Relaxed structures: In2AsSb

Films of In2AsSb with (11-20) faces were cut to different thicknesses. Each has the bulk's composition, and bare surfaces. Indices refer to the conventional cell of the ordered crystal (R3m). On the cubic axes of the simpler crystal in which As and Sb aren't told apart, (11-20) is of the type {110}. The in-plane lattice was held at the bulk's, and all atoms relaxed.

The (11-20) surface of In2AsSb (R3m), 4.5 Å film, relaxed in PBEsol (VASP):
8
Lattice="7.7322 -0.0017 0 -2.5728 7.2869 0 0 0 15.2301" pbc="T T F"
Sb 4.061 2.594 6.065
As -1.083 6.235 6.335
In 3.621 0.114 7.325
In 6.296 3.806 7.294
In 7.582 0.163 7.936
In 2.335 3.757 7.905
As 0.203 2.591 8.895
Sb 2.775 6.237 9.165

The (11-20) surface of In2AsSb (R3m), 6.7 Å film, relaxed in PBEsol (VASP):
12
Lattice="7.7322 -0.0017 0 -2.5728 7.2869 0 0 0 17.4601" pbc="T T F"
Sb 3.827 2.795 6.131
As -1.315 6.366 6.343
In 3.6 0.108 6.88
In 6.324 3.809 6.982
As 0.197 2.584 8.73
In 2.764 3.401 8.73
Sb 2.791 6.238 8.73
In -2.244 7.155 8.73
In 6.324 3.809 10.479
In 3.6 0.108 10.581
As -1.315 6.366 11.117
Sb 3.827 2.795 11.329

The (11-20) surface of In2AsSb (R3m), 8.9 Å film, relaxed in PBEsol (VASP):
16
Lattice="7.7322 -0.0017 0 -2.5728 7.2869 0 0 0 19.6902" pbc="T T F"
Sb 3.863 2.761 6.007
As -1.306 6.369 6.396
In 3.566 0.168 7.039
In 6.229 3.836 7.123
In 2.629 3.498 8.451
In -2.348 7.236 8.67
As 0.137 2.636 8.79
Sb 2.715 6.281 8.884
Sb 4.002 2.637 10.806
As -1.15 6.279 10.9
In -1.062 3.592 11.02
In 1.343 7.142 11.239
In 7.516 0.193 12.567
In 2.279 3.812 12.651
As -0.019 2.726 13.294
Sb 2.576 6.404 13.683
